Relaxed structures: Hf2PdN

A uniaxial stress strained Hf2PdN along [100]. Positive strain is tensile. Indices refer to the conventional cell of the ordered crystal (Cmcm). The atoms and the rest of the lattice relaxed, so that the only stress is the imposed one.

Hf2PdN (Cmcm), relaxed in PBEsol:
{"group": "Cmcm", "cell": {"a": 3.142, "b": 16.65, "c": 4.482}, "sites": [["Hf", "4c", 0, 0.1016, 0.75], ["Hf", "4c", 0, 0.2903, 0.75], ["N", "4c", 0, 0.3029, 0.25], ["Pd", "4c", 0, 0.4544, 0.75]]}

Hf2PdN (Cmcm), relaxed in HSE06:
{"group": "Cmcm", "cell": {"a": 3.186, "b": 16.679, "c": 4.507}, "sites": [["Hf", "4c", 0, 0.1007, 0.75], ["Hf", "4c", 0, 0.2905, 0.75], ["N", "4c", 0, 0.303, 0.25], ["Pd", "4c", 0, 0.4547, 0.75]]}

Hf2PdN (Cmcm), +1% uniaxial strain along [100], relaxed in r2SCAN:
{"group": "Cmcm", "cell": {"a": 3.21, "b": 16.649, "c": 4.493}, "sites": [["Hf", "4c", 0, 0.1007, 0.75], ["Hf", "4c", 0, 0.2907, 0.75], ["N", "4c", 0, 0.3026, 0.25], ["Pd", "4c", 0, 0.4549, 0.75]]}

Hf2PdN (Cmcm), +1% uniaxial strain along [100], relaxed in PBEsol:
{"group": "Cmcm", "cell": {"a": 3.173, "b": 16.593, "c": 4.473}, "sites": [["Hf", "4c", 0, 0.1012, 0.75], ["Hf", "4c", 0, 0.2902, 0.75], ["N", "4c", 0, 0.303, 0.25], ["Pd", "4c", 0, 0.4545, 0.75]]}

Hf2PdN (Cmcm), +1% uniaxial strain along [100], relaxed in HSE06:
{"group": "Cmcm", "cell": {"a": 3.218, "b": 16.632, "c": 4.495}, "sites": [["Hf", "4c", 0, 0.1003, 0.75], ["Hf", "4c", 0, 0.2905, 0.75], ["N", "4c", 0, 0.303, 0.25], ["Pd", "4c", 0, 0.4548, 0.75]]}

Hf2PdN (Cmcm), +2% uniaxial strain along [100], relaxed in r2SCAN:
{"group": "Cmcm", "cell": {"a": 3.241, "b": 16.604, "c": 4.483}, "sites": [["Hf", "4c", 0, 0.1003, 0.75], ["Hf", "4c", 0, 0.2907, 0.75], ["N", "4c", 0, 0.3026, 0.25], ["Pd", "4c", 0, 0.4551, 0.75]]}

Hf2PdN (Cmcm), +2% uniaxial strain along [100], relaxed in PBEsol:
{"group": "Cmcm", "cell": {"a": 3.204, "b": 16.535, "c": 4.464}, "sites": [["Hf", "4c", 0, 0.1009, 0.75], ["Hf", "4c", 0, 0.2901, 0.75], ["N", "4c", 0, 0.303, 0.25], ["Pd", "4c", 0, 0.4547, 0.75]]}

Hf2PdN (Cmcm), +2% uniaxial strain along [100], relaxed in HSE06:
{"group": "Cmcm", "cell": {"a": 3.25, "b": 16.599, "c": 4.484}, "sites": [["Hf", "4c", 0, 0.1001, 0.75], ["Hf", "4c", 0, 0.2904, 0.75], ["N", "4c", 0, 0.303, 0.25], ["Pd", "4c", 0, 0.4549, 0.75]]}

Hf2PdN (Cmcm), +3% uniaxial strain along [100], relaxed in r2SCAN:
{"group": "Cmcm", "cell": {"a": 3.273, "b": 16.563, "c": 4.473}, "sites": [["Hf", "4c", 0, 0.1, 0.75], ["Hf", "4c", 0, 0.2907, 0.75], ["N", "4c", 0, 0.3026, 0.25], ["Pd", "4c", 0, 0.4552, 0.75]]}

Hf2PdN (Cmcm), +3% uniaxial strain along [100], relaxed in PBEsol:
{"group": "Cmcm", "cell": {"a": 3.236, "b": 16.48, "c": 4.456}, "sites": [["Hf", "4c", 0, 0.1006, 0.75], ["Hf", "4c", 0, 0.2901, 0.75], ["N", "4c", 0, 0.3031, 0.25], ["Pd", "4c", 0, 0.4549, 0.75]]}

Hf2PdN (Cmcm), +3% uniaxial strain along [100], relaxed in HSE06:
{"group": "Cmcm", "cell": {"a": 3.282, "b": 16.571, "c": 4.471}, "sites": [["Hf", "4c", 0, 0.0999, 0.75], ["Hf", "4c", 0, 0.2903, 0.75], ["N", "4c", 0, 0.303, 0.25], ["Pd", "4c", 0, 0.4549, 0.75]]}

Hf2PdN (Cmcm), +3% uniaxial strain along [100], other dimensions held, relaxed in r2SCAN:
{"group": "Cmcm", "cell": {"a": 3.273, "b": 16.699, "c": 4.503}, "sites": [["Hf", "4c", 0, 0.1006, 0.75], ["Hf", "4c", 0, 0.2905, 0.75], ["N", "4c", 0, 0.3024, 0.25], ["Pd", "4c", 0, 0.4551, 0.75]]}

Hf2PdN (Cmcm), +3% uniaxial strain along [100], other dimensions held, relaxed in PBEsol:
{"group": "Cmcm", "cell": {"a": 3.236, "b": 16.65, "c": 4.482}, "sites": [["Hf", "4c", 0, 0.1012, 0.75], ["Hf", "4c", 0, 0.2899, 0.75], ["N", "4c", 0, 0.3028, 0.25], ["Pd", "4c", 0, 0.4547, 0.75]]}

Hf2PdN (Cmcm), +3% uniaxial strain along [100], other dimensions held, relaxed in HSE06:
{"group": "Cmcm", "cell": {"a": 3.282, "b": 16.68, "c": 4.506}, "sites": [["Hf", "4c", 0, 0.1003, 0.75], ["Hf", "4c", 0, 0.2902, 0.75], ["N", "4c", 0, 0.3028, 0.25], ["Pd", "4c", 0, 0.4549, 0.75]]}
